Relaxed structures: MoGa3

One point defect at a time was put into MoGa3: Ga vacancy (3-fold site); Ga-on-Mo antisite; H interstitial. The perfect cell has 32 atoms. Its lattice was held, and the atoms relaxed.

MoGa3 (P42/mnm), relaxed in r2SCAN:
{"group": "P4_2/mnm", "cell": {"a": 6.483, "c": 7.374}, "sites": [["Ga", "4c", 0, 0.5, 0], ["Ga", "8j", 0.1699, 0.8301, 0.2489], ["Mo", "4f", 0.1359, 0.1359, 0]]}

MoGa3 (P42/mnm), relaxed in PBEsol:
{"group": "P4_2/mnm", "cell": {"a": 6.465, "c": 7.298}, "sites": [["Ga", "4c", 0, 0.5, 0], ["Ga", "8j", 0.1703, 0.8297, 0.2488], ["Mo", "4f", 0.135, 0.135, 0]]}

MoGa3 (P42/mnm), relaxed in r2SCAN+rVV10:
{"group": "P4_2/mnm", "cell": {"a": 6.466, "c": 7.342}, "sites": [["Ga", "4c", 0, 0.5, 0], ["Ga", "8j", 0.1693, 0.8307, 0.2493], ["Mo", "4f", 0.136, 0.136, 0]]}

A neutral Ga vacancy (3-fold site) in MoGa3 (P42/mnm), 32-atom cell, relaxed in r2SCAN:
31
Lattice="-6.4833 6.4833 0 -6.4833 -6.4833 0 6.4833 0 7.3737" pbc="T T T"
Mo -5.604 -5.604 0.05
Mo -7.355 -0.871 0.024
Mo -5.594 0.889 0.01
Ga -2.173 -2.173 1.82
Ga -5.362 -1.175 1.817
Ga -7.659 1.121 1.817
Ga -8.61 -2.127 1.888
Ga -1.119 1.096 1.857
Ga -4.354 2.13 1.885
Ga -5.387 5.364 1.857
Ga -3.32 -6.427 3.577
Ga -6.427 -3.32 3.577
Mo -2.345 -4.104 3.712
Ga -0.003 -3.222 3.7
Mo -4.104 -2.345 3.712
Ga -3.222 -0.003 3.7
Mo -2.36 2.365 3.704
Mo -4.118 4.123 3.704
Ga -1.07 -5.376 5.523
Ga -2.143 -2.143 5.532
Ga -5.376 -1.07 5.523
Ga 2.114 2.114 5.484
Ga -2.103 4.38 5.499
Ga 1.129 -1.102 5.578
Ga -1.102 1.129 5.578
Ga -4.349 2.134 5.551
Ga -0.073 -3.248 7.358
Ga -3.248 -0.073 7.358
Ga 3.257 0.03 7.369
Ga 0.03 3.257 7.369
Mo -0.853 5.63 7.366

A neutral Ga vacancy (3-fold site) in MoGa3 (P42/mnm), 32-atom cell, relaxed in PBEsol:
31
Lattice="-6.4646 6.4646 0 -6.4646 -6.4646 0 6.4646 0 7.2977" pbc="T T T"
Ga -6.526 -3.236 0
Mo -7.328 -0.863 0.017
Ga -9.701 -0.062 0
Mo -5.584 0.881 0.01
Mo -5.588 -5.588 0.066
Ga -2.165 -2.165 1.793
Ga -5.341 -1.157 1.801
Ga -7.622 1.123 1.801
Ga -1.127 1.09 1.839
Ga -5.375 5.338 1.839
Ga -8.584 -2.12 1.863
Ga -4.344 2.12 1.863
Ga -3.309 -6.412 3.531
Ga -6.412 -3.309 3.531
Mo -2.348 -4.089 3.667
Ga -0.004 -3.219 3.663
Mo -4.089 -2.348 3.667
Ga -3.219 -0.004 3.663
Mo -2.362 2.364 3.667
Mo -4.101 4.102 3.667
Ga 2.109 2.109 5.43
Ga -2.098 4.366 5.449
Ga -1.069 -5.355 5.466
Ga -2.134 -2.134 5.468
Ga -5.355 -1.069 5.466
Ga 1.128 -1.107 5.52
Ga -1.107 1.128 5.52
Ga -4.34 2.125 5.502
Ga 3.246 0.024 7.287
Ga 0.024 3.246 7.287
Mo -0.841 5.624 7.289

A neutral Ga vacancy (3-fold site) in MoGa3 (P42/mnm), 32-atom cell, relaxed in r2SCAN+rVV10:
31
Lattice="-6.4663 6.4663 0 -6.4663 -6.4663 0 6.4663 0 7.3422" pbc="T T T"
Mo -7.336 -0.87 0.02
Mo -5.58 0.887 0.01
Mo -5.583 -5.583 0.064
Ga -2.171 -2.171 1.805
Ga -5.35 -1.167 1.809
Ga -7.633 1.117 1.809
Ga -8.591 -2.125 1.877
Ga -1.119 1.089 1.853
Ga -4.341 2.126 1.875
Ga -5.377 5.347 1.853
Ga -3.318 -6.411 3.553
Ga -6.411 -3.318 3.553
Mo -2.342 -4.097 3.692
Ga -0.003 -3.22 3.686
Mo -4.097 -2.342 3.692
Ga -3.22 -0.003 3.686
Mo -2.356 2.357 3.69
Mo -4.109 4.11 3.69
Ga -1.065 -5.361 5.499
Ga -2.14 -2.14 5.507
Ga -5.361 -1.065 5.499
Ga -4.33 2.136 5.54
Ga 2.109 2.109 5.46
Ga -2.097 4.37 5.476
Ga 1.125 -1.098 5.552
Ga -1.098 1.125 5.552
Ga -0.065 -3.236 7.334
Ga -3.236 -0.065 7.334
Ga 3.25 0.031 7.335
Ga 0.031 3.25 7.335
Mo -0.847 5.62 7.334

A neutral Ga-on-Mo antisite in MoGa3 (P42/mnm), 32-atom cell, relaxed in r2SCAN:
{"group": "Imm2", "cell": {"a": 9.169, "b": 14.747, "c": 9.169}, "sites": [["Ga", "2a", 0, 0, 0.1589], ["Ga", "4c", 0.2437, 0.5, 0.7496], ["Ga", "4c", 0.2467, 0.5, 0.2621], ["Ga", "4d", 0, 0.1217, 0.6659], ["Ga", "4d", 0, 0.1424, 0.3169], ["Ga", "4d", 0, 0.3683, 0.6797], ["Ga", "4d", 0, 0.3735, 0.3346], ["Ga", "8e", 0.1637, 0.1303, 0.9744], ["Ga", "8e", 0.1686, 0.3754, 0.0092], ["Ga", "8e", 0.2443, 0.2397, 0.2488], ["Mo", "2a", 0, 0, 0.8692], ["Mo", "2b", 0, 0.5, 0.141], ["Mo", "2b", 0, 0.5, 0.868], ["Mo", "8e", 0.1377, 0.2492, 0.5039]]}

A neutral Ga-on-Mo antisite in MoGa3 (P42/mnm), 32-atom cell, relaxed in PBEsol:
{"group": "Imm2", "cell": {"a": 9.142, "b": 14.595, "c": 9.142}, "sites": [["Ga", "2a", 0, 0, 0.1567], ["Ga", "4c", 0.242, 0.5, 0.7447], ["Ga", "4c", 0.2481, 0.5, 0.2589], ["Ga", "4d", 0, 0.1227, 0.6688], ["Ga", "4d", 0, 0.1391, 0.3218], ["Ga", "4d", 0, 0.3686, 0.6791], ["Ga", "4d", 0, 0.3739, 0.3344], ["Ga", "8e", 0.1651, 0.1294, 0.9769], ["Ga", "8e", 0.1688, 0.3756, 0.0078], ["Ga", "8e", 0.2441, 0.2411, 0.2489], ["Mo", "2a", 0, 0, 0.8703], ["Mo", "2b", 0, 0.5, 0.1394], ["Mo", "2b", 0, 0.5, 0.8683], ["Mo", "8e", 0.1372, 0.2491, 0.5038]]}

A neutral Ga-on-Mo antisite in MoGa3 (P42/mnm), 32-atom cell, relaxed in r2SCAN+rVV10:
{"group": "Imm2", "cell": {"a": 9.145, "b": 14.684, "c": 9.145}, "sites": [["Ga", "2a", 0, 0, 0.1582], ["Ga", "4c", 0.2441, 0.5, 0.7494], ["Ga", "4c", 0.2457, 0.5, 0.2656], ["Ga", "4d", 0, 0.1198, 0.6633], ["Ga", "4d", 0, 0.1463, 0.3079], ["Ga", "4d", 0, 0.3685, 0.6796], ["Ga", "4d", 0, 0.3734, 0.3348], ["Ga", "8e", 0.1604, 0.1316, 0.9779], ["Ga", "8e", 0.1691, 0.3759, 0.0094], ["Ga", "8e", 0.2455, 0.2411, 0.2494], ["Mo", "2a", 0, 0, 0.8689], ["Mo", "2b", 0, 0.5, 0.1418], ["Mo", "2b", 0, 0.5, 0.8674], ["Mo", "8e", 0.1368, 0.2488, 0.5039]]}

A neutral H interstitial in MoGa3 (P42/mnm), 32-atom cell, relaxed in r2SCAN:
33
Lattice="-6.4833 6.4833 0 -6.4833 -6.4833 0 6.4833 0 7.3737" pbc="T T T"
Ga -4.381 -4.403 1.797
Ga -8.674 -2.178 1.806
Ga -2.178 -2.201 1.797
Ga -5.412 -1.17 1.784
Ga -7.622 1.041 1.764
Ga -1.111 1.013 1.822
Ga -4.403 2.092 1.806
Ga -5.416 5.318 1.768
Mo -2.4 -4.181 3.623
Mo -4.157 -2.424 3.633
Ga -6.529 3.191 3.589
Mo -4.144 4.046 3.605
Ga -3.289 6.431 3.589
Ga -3.307 -0.073 3.656
Mo -2.377 2.278 3.746
Ga -0.025 3.209 3.656
Ga -0.929 0.831 5.353
Ga -4.51 2.092 5.427
Ga -2.19 4.412 5.427
Ga -1.136 -5.446 5.473
Ga -2.163 -2.221 5.467
Ga -5.413 -1.168 5.493
Ga 1.125 -1.223 5.522
H -2.236 2.138 5.482
Ga 2.123 2.065 5.467
Mo -0.913 -0.96 7.323
Ga -3.272 -0.053 7.304
Mo -5.642 0.821 7.325
Mo 0.862 0.814 7.323
Ga -0.045 3.173 7.304
Mo -0.919 5.543 7.325
Ga -0.056 -3.316 7.352
Ga 3.218 -0.042 7.352

A neutral H interstitial in MoGa3 (P42/mnm), 32-atom cell, relaxed in PBEsol:
33
Lattice="-6.4646 6.4646 0 -6.4646 -6.4646 0 6.4646 0 7.2977" pbc="T T T"
Ga -7.6 1.037 1.747
Ga -5.398 5.301 1.749
Ga -4.372 -4.389 1.778
Ga -8.64 -2.181 1.787
Ga -2.174 -2.19 1.778
Ga -5.394 -1.168 1.765
Ga -1.112 1.014 1.805
Ga -4.382 2.077 1.787
Ga -6.512 3.189 3.548
Ga -3.287 6.414 3.548
Mo -2.396 -4.166 3.584
Mo -4.14 -2.422 3.598
Ga -3.297 -0.072 3.621
Ga -0.026 3.199 3.621
Mo -4.13 4.032 3.568
Mo -2.375 2.277 3.708
Ga -0.922 0.824 5.284
Ga -1.134 -5.428 5.415
Ga -2.156 -2.216 5.413
Ga -5.397 -1.166 5.439
Ga -4.499 2.082 5.368
Ga 2.118 2.058 5.413
Ga -2.18 4.401 5.368
Ga 1.125 -1.223 5.467
H -2.243 2.145 5.453
Mo -0.905 -0.953 7.247
Ga -3.259 -0.048 7.225
Mo -5.63 0.814 7.25
Mo 0.855 0.807 7.247
Ga -0.05 3.161 7.225
Mo -0.912 5.532 7.25
Ga -0.057 -3.307 7.276
Ga 3.209 -0.041 7.276

A neutral H interstitial in MoGa3 (P42/mnm), 32-atom cell, relaxed in r2SCAN+rVV10:
33
Lattice="-6.4663 6.4663 0 -6.4663 -6.4663 0 6.4663 0 7.3422" pbc="T T T"
Ga -4.367 -4.389 1.787
Ga -8.652 -2.179 1.796
Ga -2.175 -2.197 1.787
Ga -5.399 -1.165 1.777
Ga -7.602 1.037 1.758
Ga -1.109 1.011 1.816
Ga -4.386 2.087 1.796
Ga -5.404 5.306 1.763
Mo -2.393 -4.171 3.608
Mo -4.147 -2.417 3.617
Ga -3.301 -0.072 3.64
Ga -6.513 3.185 3.572
Ga -0.026 3.203 3.64
Mo -4.135 4.037 3.59
Ga -3.283 6.415 3.572
Mo -2.37 2.272 3.731
Ga -0.921 0.823 5.32
Ga -1.131 -5.433 5.448
Ga -2.16 -2.217 5.446
Ga -4.498 2.089 5.405
Ga 2.119 2.062 5.446
Ga -2.187 4.4 5.405
Ga -5.4 -1.164 5.47
Ga 1.123 -1.221 5.5
H -2.228 2.13 5.468
Ga -0.058 -3.308 7.321
Mo -0.91 -0.957 7.291
Ga -3.262 -0.051 7.272
Ga 3.21 -0.04 7.321
Mo -5.627 0.819 7.295
Mo 0.859 0.812 7.291
Ga -0.046 3.164 7.272
Mo -0.917 5.529 7.295
